Computed properties of GaAl5N5As (Cm)

GaAl5N5As was derived from GaAl5P5As (Cm; itself made from AlP by substitution) by replacing P by N.

How was it computed?
r2SCAN: meta-GGA DFT (our DFT code), gave the structure
PBEsol: plane-wave DFT (Quantum ESPRESSO), relaxed for itself
PET-OMAD-S: machine-learned potential, relaxed for itself
HSE06: hybrid DFT (our DFT code), relaxed for itself

Computing times, on virtual CPUs of a shared Intel Xeon server
Method | k-points | One run
r2SCAN (our DFT code) | 9×5×9 | 4 min on 1 CPU
r2SCAN (VASP) | 9×5×9 | not given
PBEsol (Quantum ESPRESSO) | 9×5×9 | not given
OFR2 (VASP) | 9×5×9 | not given
r2SCAN+SOC (our DFT code) | 9×5×9 | 1.9 min on 6 CPUs
HSE06 (our DFT code) | 9×5×9 | 2.4 min on 8 CPUs
PET-OMAD-S | n/a | under 1 s on 1 CPU
One run is the wall time to compute the 12-atom cell from scratch, at fixed geometry with those k-points, plus any analysis of its bands, orbitals and charges, which differs between methods.

HSE06 tends to make a metal's bands too wide and its moments too large, so a GGA is often nearer to measurement. The density of states is a broadened average over interpolated bands, and can be 20% or more from the value at the Fermi level itself.

What does the calculation predict?
Formation energy (eV/atom): r2SCAN gives −1.080, PBEsol gives −0.978, PET-OMAD-S gives −0.999, HSE06 gives −0.976
Volume per atom (Å³): r2SCAN gives 12.11, PBEsol gives 12.11, PET-OMAD-S gives 12.09, HSE06 gives 12.06
Bulk modulus (GPa): PET-OMAD-S gives 155
Density of states within 0.4 eV of E_F (states/eV per atom): r2SCAN gives 0.04, PBEsol gives 0.09

It has no band gap in r2SCAN, and the states at the Fermi level are mainly As p.

What is known of its stability?
At 0 K, PET-OMAD-S finds no imaginary vibration in a supercell of 24 atoms.

Where are the atoms?
The crystal is monoclinic (Cm). Its primitive cell in extended XYZ format, in Å:
12
Lattice="-3.2603 0 0 0 -1.4918 6.4227 1.6302 6.9435 -0.0263" pbc="T T T"
Al -1.63 6.833 0.036
Al 0 4.107 4.373
Al -1.63 1.709 1.871
Al 0 -0.659 3.143
Al 0 4.359 1.074
N 0 4.379 6.264
N 0 -0.285 5.096
N 0 0.694 1.756
N 0 5.281 2.858
N -1.63 3.278 0.825
Ga -1.63 0.834 5.485
As -1.63 2.555 3.992